Relaxed structures: BaAl2O4

In BaAl2O4, one Al atom in 12 was replaced by Sc or Zr. All runs used one cell of 42 atoms, in which the atoms and the lattice relaxed.

BaAl2O4 (P6322), relaxed in PBE0:
{"group": "P6_322", "cell": {"a": 5.206, "c": 8.883}, "sites": [["Al", "4f", "1/3", "2/3", 0.5541], ["Ba", "2b", 0, 0, 0.25], ["O", "2d", "1/3", "2/3", 0.75], ["O", "6g", 0, 0.3545, 0]]}

Sc substituting for Al in BaAl2O4 (P6322), 1 in 12, relaxed in HSE06:
{"group": "P3", "cell": {"a": 9.094, "c": 8.942}, "sites": [["Al", "1a", 0, 0, 0.5524], ["Al", "1a", 0, 0, 0.9417], ["Al", "1b", "1/3", "2/3", 0.5614], ["Al", "1b", "1/3", "2/3", 0.9496], ["Al", "1c", "2/3", "1/3", 0.54], ["Al", "3d", 0.004, 0.6717, 0.445], ["Al", "3d", 0.011, 0.6809, 0.0573], ["Ba", "3d", 0.0056, 0.332, 0.7476], ["Ba", "3d", 0.3333, 0.0005, 0.2501], ["O", "1a", 0, 0, 0.7469], ["O", "1b", "1/3", "2/3", 0.7555], ["O", "1c", "2/3", "1/3", 0.736], ["O", "3d", 0.0252, 0.6938, 0.2515], ["O", "3d", 0.105, 0.89, 0.9929], ["O", "3d", 0.119, 0.5749, 0.0021], ["O", "3d", 0.2128, 0.7608, 0.5112], ["O", "3d", 0.2146, 0.1184, 0.5007], ["O", "3d", 0.4304, 0.2255, 0.0129], ["O", "3d", 0.5457, 0.4253, 0.4836], ["Sc", "1c", "2/3", "1/3", 0.9524]]}

Sc substituting for Al in BaAl2O4 (P6322), 1 in 12, relaxed in PBEsol:
{"group": "P3", "cell": {"a": 9.047, "c": 8.924}, "sites": [["Al", "1a", 0, 0, 0.5404], ["Al", "1b", "1/3", "2/3", 0.5515], ["Al", "1b", "1/3", "2/3", 0.9424], ["Al", "1c", "2/3", "1/3", 0.5601], ["Al", "1c", "2/3", "1/3", 0.9499], ["Al", "3d", 0.001, 0.663, 0.4458], ["Al", "3d", 0.0028, 0.6563, 0.0562], ["Ba", "3d", 0.0002, 0.334, 0.2503], ["Ba", "3d", 0.0011, 0.3388, 0.748], ["O", "1a", 0, 0, 0.7374], ["O", "1b", "1/3", "2/3", 0.7468], ["O", "1c", "2/3", "1/3", 0.755], ["O", "3d", 0.0011, 0.6422, 0.2513], ["O", "3d", 0.1125, 0.8743, 0.012], ["O", "3d", 0.1161, 0.5578, 0.993], ["O", "3d", 0.2155, 0.1184, 0.4852], ["O", "3d", 0.2173, 0.7677, 0.5001], ["O", "3d", 0.4497, 0.2363, 0.0017], ["O", "3d", 0.5489, 0.4326, 0.5105], ["Sc", "1a", 0, 0, 0.9535]]}

Sc substituting for Al in BaAl2O4 (P6322), 1 in 12, relaxed in r2SCAN:
{"group": "P3", "cell": {"a": 9.083, "c": 8.95}, "sites": [["Al", "1a", 0, 0, 0.5409], ["Al", "1b", "1/3", "2/3", 0.5531], ["Al", "1b", "1/3", "2/3", 0.9429], ["Al", "1c", "2/3", "1/3", 0.5599], ["Al", "1c", "2/3", "1/3", 0.9484], ["Al", "3d", 0.0009, 0.6632, 0.4452], ["Al", "3d", 0.0032, 0.6563, 0.0568], ["Ba", "3d", 0.0009, 0.3381, 0.748], ["Ba", "3d", 0.3336, 0.0002, 0.2505], ["O", "1a", 0, 0, 0.7366], ["O", "1b", "1/3", "2/3", 0.7479], ["O", "1c", "2/3", "1/3", 0.7542], ["O", "3d", 0.0008, 0.6453, 0.2513], ["O", "3d", 0.11, 0.8722, 0.0109], ["O", "3d", 0.1182, 0.5608, 0.9949], ["O", "3d", 0.2136, 0.1202, 0.486], ["O", "3d", 0.215, 0.7632, 0.5007], ["O", "3d", 0.4519, 0.2411, 0.001], ["O", "3d", 0.5471, 0.4286, 0.509], ["Sc", "1a", 0, 0, 0.9529]]}

Sc substituting for Al in BaAl2O4 (P6322), 1 in 12, relaxed in r2SCAN+D3(BJ)-ATM:
{"group": "P3", "cell": {"a": 9.055, "c": 8.93}, "sites": [["Al", "1a", 0, 0, 0.541], ["Al", "1b", "1/3", "2/3", 0.553], ["Al", "1b", "1/3", "2/3", 0.9431], ["Al", "1c", "2/3", "1/3", 0.5596], ["Al", "1c", "2/3", "1/3", 0.9484], ["Al", "3d", 0.0008, 0.6632, 0.4454], ["Al", "3d", 0.0032, 0.6563, 0.0567], ["Ba", "3d", 0.0008, 0.3376, 0.748], ["Ba", "3d", 0.3337, 0.0003, 0.2506], ["O", "1a", 0, 0, 0.7369], ["O", "1b", "1/3", "2/3", 0.7479], ["O", "1c", "2/3", "1/3", 0.754], ["O", "3d", 0.0004, 0.6457, 0.2513], ["O", "3d", 0.1111, 0.8726, 0.0106], ["O", "3d", 0.1178, 0.5601, 0.9951], ["O", "3d", 0.2142, 0.1197, 0.4865], ["O", "3d", 0.2155, 0.7641, 0.5006], ["O", "3d", 0.4514, 0.2401, 0.0008], ["O", "3d", 0.5476, 0.4296, 0.5088], ["Sc", "1a", 0, 0, 0.9532]]}

Sc substituting for Al in BaAl2O4 (P6322), 1 in 12, relaxed in PBE0:
{"group": "P3", "cell": {"a": 9.09, "c": 8.94}, "sites": [["Al", "1a", 0, 0, 0.5525], ["Al", "1a", 0, 0, 0.9419], ["Al", "1b", "1/3", "2/3", 0.5401], ["Al", "1c", "2/3", "1/3", 0.5611], ["Al", "1c", "2/3", "1/3", 0.9494], ["Al", "3d", 0.3301, 0.0109, 0.0572], ["Al", "3d", 0.3322, 0.0039, 0.445], ["Ba", "3d", 0.0004, 0.6671, 0.2502], ["Ba", "3d", 0.3321, 0.3266, 0.7477], ["O", "1a", 0, 0, 0.7471], ["O", "1b", "1/3", "2/3", 0.7361], ["O", "1c", "2/3", "1/3", 0.7553], ["O", "3d", 0.0963, 0.2146, 0.5007], ["O", "3d", 0.1204, 0.5459, 0.4839], ["O", "3d", 0.205, 0.4302, 0.0126], ["O", "3d", 0.215, 0.1052, 0.9932], ["O", "3d", 0.3314, 0.0245, 0.2514], ["O", "3d", 0.452, 0.2129, 0.5108], ["O", "3d", 0.544, 0.119, 0.0019], ["Sc", "1b", "1/3", "2/3", 0.9525]]}

Zr substituting for Al in BaAl2O4 (P6322), 1 in 12, spin-polarized, relaxed in HSE06:
{"group": "P3", "cell": {"a": 9.114, "c": 8.909}, "sites": [["Al", "1a", 0, 0, 0.0528], ["Al", "1a", 0, 0, 0.4444], ["Al", "1b", "1/3", "2/3", 0.4556], ["Al", "1c", "2/3", "1/3", 0.053], ["Al", "1c", "2/3", "1/3", 0.4445], ["Al", "3d", 0.3344, 0.0039, 0.5539], ["Al", "3d", 0.3368, 0.0188, 0.9437], ["Ba", "3d", 0.009, 0.6643, 0.746], ["Ba", "3d", 0.3352, 0.327, 0.256], ["O", "1a", 0, 0, 0.2486], ["O", "1b", "1/3", "2/3", 0.2566], ["O", "1c", "2/3", "1/3", 0.2489], ["O", "3d", 0.0868, 0.5279, 0.0123], ["O", "3d", 0.0893, 0.213, 0.9984], ["O", "3d", 0.2101, 0.4507, 0.5015], ["O", "3d", 0.2139, 0.0957, 0.4972], ["O", "3d", 0.3412, 0.0144, 0.7491], ["O", "3d", 0.4524, 0.23, 0.9993], ["O", "3d", 0.5472, 0.1194, 0.4963], ["Zr", "1b", "1/3", "2/3", 0.0341]]}

Zr substituting for Al in BaAl2O4 (P6322), 1 in 12, spin-polarized, relaxed in PBEsol:
{"group": "P3", "cell": {"a": 9.071, "c": 8.894}, "sites": [["Al", "1a", 0, 0, 0.5432], ["Al", "1b", "1/3", "2/3", 0.5547], ["Al", "1b", "1/3", "2/3", 0.948], ["Al", "1c", "2/3", "1/3", 0.5542], ["Al", "1c", "2/3", "1/3", 0.9475], ["Al", "3d", 0.0009, 0.664, 0.4469], ["Al", "3d", 0.0029, 0.6518, 0.0556], ["Ba", "3d", 0.0014, 0.3407, 0.744], ["Ba", "3d", 0.0026, 0.3252, 0.254], ["O", "1a", 0, 0, 0.7436], ["O", "1b", "1/3", "2/3", 0.7512], ["O", "1c", "2/3", "1/3", 0.7508], ["O", "3d", 0.0079, 0.6621, 0.2509], ["O", "3d", 0.112, 0.8637, 0.9875], ["O", "3d", 0.117, 0.5523, 0.0011], ["O", "3d", 0.2162, 0.7659, 0.5036], ["O", "3d", 0.219, 0.121, 0.5003], ["O", "3d", 0.4509, 0.2386, 0.0014], ["O", "3d", 0.5512, 0.434, 0.5017], ["Zr", "1a", 0, 0, 0.9655]]}

Zr substituting for Al in BaAl2O4 (P6322), 1 in 12, spin-polarized, relaxed in r2SCAN:
{"group": "P3", "cell": {"a": 9.106, "c": 8.918}, "sites": [["Al", "1a", 0, 0, 0.5447], ["Al", "1b", "1/3", "2/3", 0.5554], ["Al", "1b", "1/3", "2/3", 0.9473], ["Al", "1c", "2/3", "1/3", 0.555], ["Al", "1c", "2/3", "1/3", 0.9465], ["Al", "3d", 0.001, 0.6637, 0.4461], ["Al", "3d", 0.0033, 0.6511, 0.0562], ["Ba", "3d", 0.0011, 0.34, 0.7442], ["Ba", "3d", 0.0017, 0.3244, 0.2541], ["O", "1a", 0, 0, 0.7437], ["O", "1b", "1/3", "2/3", 0.7512], ["O", "1c", "2/3", "1/3", 0.7507], ["O", "3d", 0.0062, 0.66, 0.2508], ["O", "3d", 0.1092, 0.8612, 0.988], ["O", "3d", 0.1189, 0.555, 0.0013], ["O", "3d", 0.2142, 0.7617, 0.5032], ["O", "3d", 0.2164, 0.1232, 0.4993], ["O", "3d", 0.4531, 0.2432, 0.0008], ["O", "3d", 0.5492, 0.4301, 0.5021], ["Zr", "1a", 0, 0, 0.9672]]}

Zr substituting for Al in BaAl2O4 (P6322), 1 in 12, spin-polarized, relaxed in r2SCAN+D3(BJ)-ATM:
{"group": "P3", "cell": {"a": 9.079, "c": 8.897}, "sites": [["Al", "1a", 0, 0, 0.5447], ["Al", "1b", "1/3", "2/3", 0.5553], ["Al", "1b", "1/3", "2/3", 0.9475], ["Al", "1c", "2/3", "1/3", 0.5547], ["Al", "1c", "2/3", "1/3", 0.9465], ["Al", "3d", 0.0009, 0.6637, 0.4463], ["Al", "3d", 0.0032, 0.651, 0.056], ["Ba", "3d", 0.001, 0.3397, 0.7442], ["Ba", "3d", 0.0016, 0.3245, 0.2541], ["O", "1a", 0, 0, 0.7439], ["O", "1b", "1/3", "2/3", 0.7513], ["O", "1c", "2/3", "1/3", 0.7506], ["O", "3d", 0.006, 0.6601, 0.2508], ["O", "3d", 0.11, 0.8614, 0.9877], ["O", "3d", 0.1185, 0.5541, 0.0016], ["O", "3d", 0.2147, 0.7626, 0.5031], ["O", "3d", 0.2169, 0.1228, 0.4997], ["O", "3d", 0.4526, 0.2421, 0.0007], ["O", "3d", 0.5498, 0.4311, 0.5019], ["Zr", "1a", 0, 0, 0.9676]]}

Zr substituting for Al in BaAl2O4 (P6322), 1 in 12, spin-polarized, relaxed in PBE0:
{"group": "P3", "cell": {"a": 9.11, "c": 8.908}, "sites": [["Al", "1a", 0, 0, 0.5444], ["Al", "1b", "1/3", "2/3", 0.5555], ["Al", "1b", "1/3", "2/3", 0.947], ["Al", "1c", "2/3", "1/3", 0.5555], ["Al", "1c", "2/3", "1/3", 0.9472], ["Al", "3d", 0.001, 0.6638, 0.4461], ["Al", "3d", 0.0034, 0.6513, 0.0562], ["Ba", "3d", 0.0017, 0.3412, 0.744], ["Ba", "3d", 0.0026, 0.3243, 0.254], ["O", "1a", 0, 0, 0.7435], ["O", "1b", "1/3", "2/3", 0.7511], ["O", "1c", "2/3", "1/3", 0.7513], ["O", "3d", 0.008, 0.6601, 0.2509], ["O", "3d", 0.1078, 0.8611, 0.9876], ["O", "3d", 0.119, 0.5556, 0.0007], ["O", "3d", 0.214, 0.7613, 0.5037], ["O", "3d", 0.2161, 0.1232, 0.4987], ["O", "3d", 0.4535, 0.2438, 0.0016], ["O", "3d", 0.5486, 0.4292, 0.5027], ["Zr", "1a", 0, 0, 0.966]]}
